Relaxed structures: ZrTiN2

In ZrTiN2, one Ti atom in 7 was replaced by Mo, W or Pb. All runs used one cell of 28 atoms, in which the atoms and the lattice relaxed.

Mo substituting for Ti in ZrTiN2 (R-3m), 1 in 7, relaxed in r2SCAN (VASP):
{"group": "R-3", "cell": {"a": 8.324, "c": 15.188}, "sites": [["Mo", "3a", 0, 0, 0], ["N", "6c", 0, 0, 0.255], ["N", "18f", 0.0489, 0.8103, 0.4118], ["N", "18f", 0.0505, 0.8017, 0.9209], ["Ti", "18f", 0.0466, 0.8088, 0.6678], ["Zr", "3b", 0, 0, 0.5], ["Zr", "18f", 0.05, 0.8143, 0.1637]]}

Mo substituting for Ti in ZrTiN2 (R-3m), 1 in 7, relaxed in PBEsol (VASP):
{"group": "R-3", "cell": {"a": 8.244, "c": 15.116}, "sites": [["Mo", "3b", 0, 0, 0.5], ["N", "6c", 0, 0, 0.2444], ["N", "18f", 0.0484, 0.2385, 0.911], ["N", "18f", 0.0496, 0.2458, 0.4214], ["Ti", "18f", 0.0473, 0.2379, 0.1675], ["Zr", "3a", 0, 0, 0], ["Zr", "18f", 0.0495, 0.2367, 0.6649]]}

W substituting for Ti in ZrTiN2 (R-3m), 1 in 7, relaxed in r2SCAN (VASP):
{"group": "R-3", "cell": {"a": 8.306, "c": 15.238}, "sites": [["N", "6c", 0, 0, 0.2555], ["N", "18f", 0.048, 0.8097, 0.4114], ["N", "18f", 0.0486, 0.8044, 0.9217], ["Ti", "18f", 0.0467, 0.8097, 0.6675], ["W", "3a", 0, 0, 0], ["Zr", "3b", 0, 0, 0.5], ["Zr", "18f", 0.0487, 0.8119, 0.1655]]}

W substituting for Ti in ZrTiN2 (R-3m), 1 in 7, relaxed in PBEsol (VASP):
{"group": "R-3", "cell": {"a": 8.229, "c": 15.166}, "sites": [["N", "6c", 0, 0, 0.256], ["N", "18f", 0.0477, 0.8094, 0.4107], ["N", "18f", 0.048, 0.8061, 0.9221], ["Ti", "18f", 0.0471, 0.8103, 0.6672], ["W", "3a", 0, 0, 0], ["Zr", "3b", 0, 0, 0.5], ["Zr", "18f", 0.0483, 0.8107, 0.1663]]}

Pb substituting for Ti in ZrTiN2 (R-3m), 1 in 7, relaxed in r2SCAN (VASP):
{"group": "R-3", "cell": {"a": 8.472, "c": 15.375}, "sites": [["N", "6c", 0, 0, 0.2468], ["N", "18f", 0.0461, 0.2371, 0.9128], ["N", "18f", 0.0576, 0.2686, 0.4173], ["Pb", "3b", 0, 0, 0.5], ["Ti", "18f", 0.0407, 0.225, 0.17], ["Zr", "3a", 0, 0, 0], ["Zr", "18f", 0.0559, 0.2375, 0.6657]]}
